Computed properties of Hf4PdPt3Ge4 (P-43m)

This crystal was derived from TiPtGe (F-43m) by replacing 25% of the Pt by Pd in an ordered pattern, then replacing Ti by Hf.

The geometry is from HSE06 (our DFT code, 420 eV cutoff) under symmetry constraints. Values from r2SCAN (our DFT code), the machine-learned potential PET-MAD-S 1.6 and OFR2 (VASP) follow a separate relaxation.

Computing times, on virtual CPUs of a shared AMD EPYC server
Method | k-points | One run
HSE06 (our DFT code) | 4×4×4 | 4.1 min on 4 CPUs
r2SCAN (our DFT code) | 5×5×5 | 91 s on 1 CPU
OFR2 (VASP) | 5×5×5 | not given
rSCAN (GPAW) | 5×5×5 | not given
DD-r2SCANH (our DFT code) | 3×3×3 | 2.3 min on 2 CPUs
PET-MAD-S 1.6 | n/a | under 1 s on 1 CPU
PBEsol+DMFT (w2dynamics) | 6×6×6 | not given
One run is the wall time to compute the 12-atom cell from scratch, at fixed geometry with those k-points, plus any analysis of its bands, orbitals and charges, which differs between methods. One run of DD-r2SCANH (our DFT code) leaves out the run for its permittivity. Semilocal runs correct the energies, forces and stresses of HSE06 (our DFT code) for a coarse k-mesh, and a single run's time leaves them out. DMFT's k-points and times are for primitive cells, which can have fewer atoms, and one run covers its bands and all the iterations of its loop.

Spin-orbit coupling is left out of the properties listed below, though the crystal holds Pt. OFR2 is an orbital-free form of r2SCAN, made for metals, which takes the density's Laplacian in place of the kinetic energy density. OFR2 typically makes a semiconductor's gap 1.0 eV too narrow.

The crystal is cubic (P-43m). Its primitive cell in fractional coordinates:
a, b, c = 6.126, 6.126, 6.126 Å; α, β, γ = 90°, 90°, 90°
Hf 0.0006 0.9994 0.9994
Hf 0.0006 0.5006 0.5006
Hf 0.4994 0.9994 0.5006
Hf 0.4994 0.5006 0.9994
Ge 0.4993 0.5007 0.5007
Ge 0.4993 0.9993 0.9993
Ge 0.0007 0.5007 0.9993
Ge 0.0007 0.9993 0.5007
Pd 0.25 0.75 0.75
Pt 0.25 0.25 0.25
Pt 0.75 0.75 0.25
Pt 0.75 0.25 0.75

At 0 K, HSE06 finds no imaginary vibration at the zone centre.

Property | HSE06 | r2SCAN | PET-MAD-S 1.6 | OFR2
Band gap (eV) | 1.19 | 1.01 | n/a | 0.97
Formation energy (eV/atom) | −1.082 | −0.996 | −0.971 | −0.964
Volume per atom (Å³) | 19.15 | 19.18 | 19.06 | 18.85
Bulk modulus (GPa) | n/a | n/a | 151 | n/a
Harmonic-mean electron mass (m_e) | n/a | 0.835 | n/a | 0.867
Harmonic-mean hole mass (m_e) | n/a | 0.33 | n/a | 0.35
Shear modulus (GPa) | n/a | n/a | 56 | n/a

In HSE06 the gap is direct. Dynamical mean-field theory (PBEsol+DMFT in w2dynamics; U = 5.1 eV and J = 0.7 eV on Pd d) describes the paramagnet at 600 K. Such results depend on U and J, and a gap is typically 0.6 eV off. The paramagnet is an insulator, whose states are 1% Pd d just below the gap and 5% just above. It has a gap of about 0.8 eV and no large unscreened d moment.